Crystal record: PrCr4Al8 (I4/mmm)

The starting structure is Materials Project mp-1104490.

Method
VASP relaxed the atoms and the lattice in PBE, with PBE PAW potentials (Al, Cr_pv, Pr_3), a 520 eV cutoff, Gaussian smearing of 0.1 eV and 5×3×3 k-points along the computed cell's own vectors. The spins are collinear and spin–orbit coupling is left out, so no moment has an orbital part. An atom's moment is the part within a sphere round it, so the atoms' moments needn't add up to the cell's. In a test, such moments on V to Ni lay typically 0.2 to 0.4 μB from measured ordered moments. In a test, a search of spin orders like the one below ended with antiparallel spins for three in four known antiferromagnets, and with parallel ones for seven in eight ferromagnets.

Computing times, on virtual CPUs of a shared server
Method | k-points | Work | Runs | Total CPU time
PBE (VASP) | 5×3×3 | 1 cell of 26 atoms, relaxed | 9 | 4.7 h
A total includes any relaxation, mostly from another method's geometry, and further runs for band edges, spin states, other properties or references, whose cells and meshes can differ.

The 4f electrons of Pr are frozen in the core, as in Pr³⁺, so no computed moment includes theirs. By Hund's rules the free ion has 3.2 μB, from spin and orbit together, and a crystal's field can lower that. The PBE formation energy is against the pure elements, each relaxed by the same method, and has no fitted corrections. In a test on known compounds, such values lay typically 0.05 eV per atom from measured enthalpies, and over 0.18 in one case of ten. It doesn't show whether the crystal is stable against other compounds.

Structure
The crystal is tetragonal (I4/mmm). Its 26-atom cell in extended XYZ format, in Å:
26
Lattice="0 0 -5.0648 9.0326 0 0 0 -9.0326 0" pbc="T T T"
Al 0 -5.948 0
Al 0 -3.085 0
Al 5.948 0 0
Al 3.085 0 0
Al 4.516 -6.559 0
Al 0 -6.99 -2.532
Al 2.042 0 -2.532
Al 2.474 -4.516 0
Al 4.516 -1.432 -2.532
Al 4.516 -7.601 -2.532
Al 1.432 -4.516 -2.532
Al 7.601 -4.516 -2.532
Al 0 -2.042 -2.532
Al 4.516 -2.474 0
Al 6.559 -4.516 0
Al 6.99 0 -2.532
Cr 2.258 -6.774 -1.266
Cr 2.258 -6.774 -3.799
Cr 2.258 -2.258 -3.799
Cr 6.774 -6.774 -3.799
Cr 6.774 -2.258 -3.799
Cr 6.774 -2.258 -1.266
Cr 6.774 -6.774 -1.266
Cr 2.258 -2.258 -1.266
Pr 0 0 0
Pr 4.516 -4.516 -2.532

Spin moments in μB, without the 4f electrons of Pr, in the same order of atoms:
PBE: 0.00 0.00 0.00 0.00 0.00 0.00 0.00 0.00 0.00 0.00 0.00 0.00 0.00 0.00 0.00 0.00 1.08 −1.08 1.08 1.08 −1.08 1.08 −1.08 −1.08 0.00 0.00

Results
Net spin moment of the 26-atom cell, without the 4f electrons of Pr: PBE gives 0.00 μB
Formation energy: PBE gives −0.186 eV/atom
Volume: PBE gives 15.89 Å³ per atom

In PBE the state given has antiparallel spins that cancel, and no gap or one of under 0.1 eV. Its spins started with sizes of 3 μB on Cr. The cell was doubled to hold this order. The crystal was first relaxed from a start with parallel spins, and two other patterns of signs were then tried at that geometry. The lower lay 10 meV per atom of Cr below the first state, so it was relaxed in its turn and is the one given. The first had parallel spins, with a net moment of 5.70 μB for this cell. So small a difference leaves the true order open. The relaxation kept the symmetry of the atoms and their starting spins. Any distortions of under 0.02 Å were then averaged out.